Relaxed structures: Pt4Au8GaSn11

A second Ga atom was put on Sn sites at different distances from the first, in Ga-doped PtAu2Sn3. All runs used one cell of 24 atoms, in which the atoms and the lattice relaxed.

Pt4Au8GaSn11 (C2), relaxed in r2SCAN:
{"group": "C2", "cell": {"a": 12.662, "b": 7.289, "c": 11.981, "beta": 110.55}, "sites": [["Au", "4c", 0.0395, 0.6385, 0.6201], ["Au", "4c", 0.0411, 0.125, 0.1227], ["Au", "4c", 0.2004, 0.1145, 0.6251], ["Au", "4c", 0.2073, 0.6317, 0.1298], ["Ga", "2b", 0, 0.9735, 0.5], ["Pt", "4c", 0.1204, 0.1203, 0.3775], ["Pt", "4c", 0.1261, 0.6192, 0.874], ["Sn", "2a", 0, 0.469, 0], ["Sn", "4c", 0.0768, 0.299, 0.7464], ["Sn", "4c", 0.0789, 0.7964, 0.2514], ["Sn", "4c", 0.1711, 0.9532, 0.9945], ["Sn", "4c", 0.1727, 0.4523, 0.5014], ["Sn", "4c", 0.2486, 0.2787, 0.2503]]}

Pt4Au8GaSn11 (C2), relaxed in PBEsol:
{"group": "C2", "cell": {"a": 12.608, "b": 7.265, "c": 11.884, "beta": 110.64}, "sites": [["Au", "4c", 0.0397, 0.6391, 0.6203], ["Au", "4c", 0.0409, 0.1247, 0.123], ["Au", "4c", 0.2004, 0.1148, 0.625], ["Au", "4c", 0.2079, 0.6307, 0.1295], ["Ga", "2b", 0, 0.9723, 0.5], ["Pt", "4c", 0.1206, 0.1204, 0.3774], ["Pt", "4c", 0.1257, 0.6197, 0.874], ["Sn", "2a", 0, 0.468, 0], ["Sn", "4c", 0.0769, 0.2995, 0.7461], ["Sn", "4c", 0.0799, 0.7959, 0.2515], ["Sn", "4c", 0.1709, 0.9531, 0.9951], ["Sn", "4c", 0.1722, 0.4525, 0.5013], ["Sn", "4c", 0.2484, 0.2794, 0.2502]]}

Pt2Au4GaSn5 (P1), close pair, relaxed in r2SCAN:
24
Lattice="-3.6297 6.2395 -0.0159 3.6503 6.2511 -0.0029 -0.0265 -4.1475 -11.2065" pbc="T T T"
Au -0.033 4.173 -11.215
Sn 1.322 6.323 -9.967
Sn 1.264 2.027 -9.792
Sn -2.499 4.158 -9.765
Au 0.063 4.196 -8.453
Pt -0.077 0.012 -8.416
Au 0.022 8.274 -8.386
Sn -1.275 6.195 -7.052
Sn -1.154 2.097 -7.005
Sn 2.359 4.277 -6.921
Pt -0.14 4.19 -5.576
Au 0.029 8.401 -5.616
Au 0.071 0.035 -5.513
Ga -2.393 4.077 -4.26
Sn 1.108 6.272 -4.183
Sn 1.231 2.172 -4.141
Au -0.081 -0.309 -2.819
Au -0.148 4.173 -2.805
Pt -0.009 8.553 -2.813
Sn -1.25 1.982 -1.467
Sn -1.268 6.356 -1.486
Ga 2.567 4.143 -1.286
Au 0.231 4.149 -0.118
Pt -0.008 0.02 -0.034

Pt2Au4GaSn5 (P1), close pair, relaxed in PBEsol:
24
Lattice="-3.6178 6.2152 -0.0114 3.6376 6.2263 -0.0027 -0.0196 -4.1352 -11.1099" pbc="T T T"
Sn 1.308 6.295 -9.865
Sn 1.255 2.03 -9.713
Sn -2.486 4.136 -9.685
Au 0.057 4.177 -8.377
Pt -0.067 0.011 -8.341
Au 0.02 8.252 -8.311
Sn -1.26 6.176 -6.982
Sn -1.147 2.084 -6.94
Sn 2.353 4.248 -6.867
Au 0.037 8.367 -5.56
Au 0.07 0.015 -5.474
Pt -0.125 4.168 -5.523
Ga -2.361 4.06 -4.209
Sn 1.233 2.142 -4.11
Sn 1.122 6.249 -4.145
Au -0.057 -0.303 -2.795
Au -0.096 4.153 -2.772
Pt 0.001 8.511 -2.787
Sn -1.243 1.978 -1.453
Sn -1.257 6.323 -1.462
Ga 2.516 4.13 -1.3
Au 0.192 4.138 -0.096
Pt 3.616 6.236 -0.039
Au -0.022 8.309 -0.012

Pt2Au4GaSn5 (P1), middle pair, relaxed in r2SCAN:
24
Lattice="-3.6253 6.2506 0.0171 3.6457 6.2624 -0.0041 0.0258 -4.183 -11.2347" pbc="T T T"
Sn 1.273 2.015 -9.892
Sn -2.525 4.179 -9.916
Sn 1.249 6.315 -9.793
Au 0.042 4.144 -8.486
Pt 0.025 -0.036 -8.45
Au -0.001 8.381 -8.397
Sn -1.117 2.076 -7.054
Sn 2.397 4.239 -6.979
Sn -1.235 6.172 -7.008
Pt -0.002 4.155 -5.582
Au 0.091 8.336 -5.623
Au -0.004 -0.005 -5.547
Sn 1.304 2.113 -4.245
Sn -2.299 4.056 -4.098
Sn 1.185 6.246 -4.146
Au 0.137 -0.06 -2.785
Au 0.218 4.13 -2.717
Pt -0.037 8.293 -2.747
Sn -1.255 2.007 -1.395
Ga 2.575 4.192 -1.442
Ga -1.257 6.386 -1.367
Au -0.133 4.322 -0.08
Au -0.108 8.408 -0.013
Pt 0.003 12.427 -0.04

Pt2Au4GaSn5 (P1), middle pair, relaxed in PBEsol:
24
Lattice="-3.6193 6.2306 -0.0034 3.622 6.2321 -0.0037 -0.0006 -4.1483 -11.1263" pbc="T T T"
Sn 1.264 2.037 -9.766
Sn -2.512 4.156 -9.796
Sn 1.255 6.283 -9.796
Pt -0.01 -0.026 -8.374
Au 0.025 4.17 -8.411
Au -0.001 8.312 -8.338
Sn -1.14 2.08 -6.992
Sn -1.256 6.161 -6.958
Sn 2.369 4.223 -6.921
Au 0.003 8.312 -5.583
Au -0.003 0.03 -5.501
Pt -0.02 4.134 -5.539
Sn 1.238 2.137 -4.122
Sn -2.353 4.066 -4.121
Sn 1.154 6.256 -4.148
Au 0.058 -0.087 -2.757
Au 0.072 4.223 -2.714
Pt -0.062 8.305 -2.736
Sn -1.251 2.013 -1.39
Ga 2.518 4.155 -1.388
Ga -1.267 6.328 -1.402
Au 0.024 4.248 -0.075
Pt -3.594 6.168 -0.055
Au -0.105 8.309 -0.028

Pt2Au4GaSn5 (P1), far pair, relaxed in r2SCAN:
24
Lattice="-3.6278 6.2461 -0.0029 3.6395 6.2525 -0.0046 -0.0013 -4.16 -11.2216" pbc="T T T"
Au -0.127 4.313 -11.211
Sn 1.245 1.999 -9.836
Sn -2.5 4.144 -9.819
Sn 1.262 6.32 -9.815
Pt -0.083 -0.097 -8.383
Au 0.184 4.123 -8.436
Au -0.03 8.404 -8.38
Sn -1.245 6.172 -7.083
Sn -1.141 2.086 -7.016
Ga 2.359 4.276 -6.939
Au -0.041 8.462 -5.669
Au 0.002 -0.069 -5.589
Pt 0.024 4.184 -5.628
Sn 1.132 6.292 -4.271
Sn 1.255 2.135 -4.221
Sn -2.318 4.103 -4.143
Au -0.048 -0.019 -2.831
Au 0.151 4.174 -2.754
Pt 0.013 8.354 -2.797
Ga 2.541 4.174 -1.496
Sn -1.25 6.316 -1.406
Sn -1.273 2.01 -1.332
Au 0.057 4.17 -0.044
Pt -0.036 12.365 -0.042

Pt2Au4GaSn5 (P1), far pair, relaxed in PBEsol:
24
Lattice="-3.6084 6.2207 -0.0046 3.6303 6.233 -0.0033 -0.0093 -4.1445 -11.1193" pbc="T T T"
Au -0.107 4.294 -11.111
Sn 1.23 2.006 -9.751
Sn -2.473 4.126 -9.724
Sn 1.265 6.305 -9.728
Au 0.171 4.124 -8.357
Pt -0.077 -0.085 -8.313
Au -0.04 8.385 -8.305
Sn -1.144 2.079 -6.955
Sn -1.237 6.161 -7.008
Ga 2.355 4.256 -6.888
Pt 0.032 4.162 -5.578
Au -0.038 8.424 -5.611
Au -0.01 -0.079 -5.542
Sn 1.238 2.106 -4.181
Sn 1.13 6.27 -4.229
Sn -2.309 4.085 -4.111
Au -0.059 -0.036 -2.801
Pt 0.007 8.328 -2.772
Au 0.141 4.156 -2.737
Ga 2.521 4.161 -1.465
Sn -1.238 6.288 -1.393
Sn -1.259 2.01 -1.331
Au 0.084 4.148 -0.044
Pt -0.017 12.335 -0.036
